Relaxed structures: InAlPSb

One point defect at a time was put into InAlPSb: P vacancy; Al-on-P antisite; Al-on-In antisite. The perfect cell has 36 atoms. Its lattice was held, and the atoms relaxed.

A neutral P vacancy in InAlPSb (P3m1), 36-atom cell, spin-polarized, relaxed in PBEsol (VASP):
{"group": "R3m", "cell": {"a": 12.744, "c": 20.9}, "sites": [["Al", "3a", 0, 0, 0.2133], ["Al", "3a", 0, 0, 0.5512], ["Al", "3a", 0, 0, 0.8461], ["Al", "18c", 0.0031, 0.3362, 0.2158], ["In", "9b", 0.1047, 0.2094, 0.7395], ["In", "9b", 0.1096, 0.2192, 0.057], ["In", "9b", 0.1104, 0.2208, 0.397], ["P", "3a", 0, 0, 0.0998], ["P", "3a", 0, 0, 0.4375], ["P", "18c", 0.0022, 0.3342, 0.1019], ["Sb", "9b", 0.1054, 0.2109, 0.919], ["Sb", "9b", 0.1101, 0.2201, 0.2621], ["Sb", "9b", 0.1102, 0.2203, 0.6012]]}

A neutral Al-on-P antisite in InAlPSb (P3m1), 36-atom cell, spin-polarized, relaxed in PBEsol (VASP):
{"group": "R3m", "cell": {"a": 12.744, "c": 20.9}, "sites": [["Al", "3a", 0, 0, 0.2132], ["Al", "3a", 0, 0, 0.5487], ["Al", "3a", 0, 0, 0.7678], ["Al", "3a", 0, 0, 0.8916], ["Al", "18c", 0.0016, 0.3344, 0.2133], ["In", "9b", 0.1061, 0.5531, 0.3962], ["In", "9b", 0.1099, 0.555, 0.7292], ["In", "9b", 0.1109, 0.2218, 0.3954], ["P", "3a", 0, 0, 0.0996], ["P", "3a", 0, 0, 0.4349], ["P", "18c", 0.002, 0.3335, 0.1004], ["Sb", "9b", 0.1063, 0.5531, 0.5947], ["Sb", "9b", 0.1096, 0.5548, 0.2609], ["Sb", "9b", 0.1108, 0.2217, 0.2605]]}

A neutral Al-on-In antisite in InAlPSb (P3m1), 36-atom cell, relaxed in PBEsol (VASP):
{"group": "R3m", "cell": {"a": 12.744, "c": 20.9}, "sites": [["Al", "3a", 0, 0, 0.8421], ["Al", "9b", 0.2195, 0.1097, 0.6602], ["Al", "9b", 0.2203, 0.1101, 0.9909], ["Al", "9b", 0.2221, 0.1111, 0.326], ["In", "3a", 0, 0, 0.1737], ["In", "3a", 0, 0, 0.5069], ["In", "18c", 0.0002, 0.3316, 0.8397], ["P", "9b", 0.2111, 0.1055, 0.8768], ["P", "9b", 0.2221, 0.1111, 0.5462], ["P", "9b", 0.2222, 0.4444, 0.8791], ["Sb", "3a", 0, 0, 0.0392], ["Sb", "3a", 0, 0, 0.3722], ["Sb", "3a", 0, 0, 0.7119], ["Sb", "18c", 0.0008, 0.3335, 0.7046]]}
